Computed properties of In3AlP2Sb2 (P3m1)

In3AlP2Sb2 was built from In3AlAs2Sb2 (P3m1; itself made from InAs by substitution) by replacing As by P.

VASP relaxed the cell in r2SCAN, with PBE PAW potentials (Al, P, In_d, Sb), a 450 eV cutoff, Gaussian smearing of 0.02 eV. A copy was also relaxed with PBEsol (VASP) and the machine-learned potential PET-OMAD-S.

Computing times, on virtual CPUs of a shared Intel Xeon server
Method | k-points | One run
r2SCAN (VASP) | 10×10×3 | 5.3 min on 2 CPUs
PBEsol (VASP) | 10×10×3 | 3.1 min on 2 CPUs
MS0 (VASP) | 10×10×3 | 2.3 min on 4 CPUs
PET-OMAD-S | n/a | under 1 s on 1 CPU
One run is the wall time to compute the 8-atom cell from scratch, at fixed geometry with those k-points, plus any analysis of its bands, orbitals and charges, which differs between methods.

The formation energy's elemental references include orthorhombic P.

Formation energy (eV/atom): r2SCAN gives −0.263, PBEsol gives −0.111, PET-OMAD-S gives −0.120
Volume per atom (Å³): r2SCAN gives 28.79, PBEsol gives 28.37, PET-OMAD-S gives 28.27
Bulk modulus (GPa): PET-OMAD-S gives 53

It has no band gap in r2SCAN.

At 0 K, PET-OMAD-S finds no imaginary vibration in a supercell of 32 atoms.

The crystal is trigonal (P3m1). Its primitive cell in fractional coordinates:
a, b, c = 4.31, 4.31, 14.312 Å; α, β, γ = 90°, 90°, 120°
Al 0.3333 0.6667 0.0022
P 0.3333 0.6667 0.1681
P 0.6667 0.3333 0.9578
In 0.6667 0.3333 0.2237
In 0.6667 0.3333 0.7785
In 0.3333 0.6667 0.5017
Sb 0.6667 0.3333 0.4214
Sb 0.3333 0.6667 0.6976

Al has 4 P at 2.37 to 2.57 Å.